Relaxed structures: HfTaNb2C4

In HfTaNb2C4, every Hf atom was replaced by Ti or V. Each began in the structure of HfTaNb2C4, and the atoms and the lattice relaxed within its symmetry.

HfTaNb2C4 (I-4m2), relaxed in r2SCAN:
{"group": "I-4m2", "cell": {"a": 4.515, "c": 9.013}, "sites": [["C", "4e", 0, 0, 0.2474], ["C", "4f", 0, 0.5, 0.0002], ["Hf", "2c", 0, 0.5, 0.25], ["Nb", "2b", 0, 0, 0.5], ["Nb", "2d", 0, 0.5, 0.75], ["Ta", "2a", 0, 0, 0]]}

TiTaNb2C4 (I-4m2), relaxed in r2SCAN:
{"group": "I-4m2", "cell": {"a": 4.445, "c": 8.87}, "sites": [["C", "4e", 0, 0, 0.2481], ["C", "4f", 0, 0.5, 0.0044], ["Nb", "2b", 0, 0, 0.5], ["Nb", "2d", 0, 0.5, 0.75], ["Ta", "2a", 0, 0, 0], ["Ti", "2c", 0, 0.5, 0.25]]}

VTaNb2C4 (I-4m2), relaxed in r2SCAN:
{"group": "I-4m2", "cell": {"a": 4.414, "c": 8.805}, "sites": [["C", "4e", 0, 0, 0.2485], ["C", "4f", 0, 0.5, 0.0047], ["Nb", "2b", 0, 0, 0.5], ["Nb", "2d", 0, 0.5, 0.75], ["Ta", "2a", 0, 0, 0], ["V", "2c", 0, 0.5, 0.25]]}

VTaNb2C4 (I-4m2), held on the lattice of HfTaNb2C4, relaxed in PBEsol:
{"group": "I-4m2", "cell": {"a": 4.486, "c": 8.952}, "sites": [["C", "4e", 0, 0, 0.2485], ["C", "4f", 0, 0.5, 0.0042], ["Nb", "2b", 0, 0, 0.5], ["Nb", "2d", 0, 0.5, 0.75], ["Ta", "2a", 0, 0, 0], ["V", "2c", 0, 0.5, 0.25]]}

VTaNb2C4 (I-4m2), held on the lattice of HfTaNb2C4, relaxed in r2SCAN:
{"group": "I-4m2", "cell": {"a": 4.515, "c": 9.013}, "sites": [["C", "4e", 0, 0, 0.248], ["C", "4f", 0, 0.5, 0.0037], ["Nb", "2b", 0, 0, 0.5], ["Nb", "2d", 0, 0.5, 0.75], ["Ta", "2a", 0, 0, 0], ["V", "2c", 0, 0.5, 0.25]]}
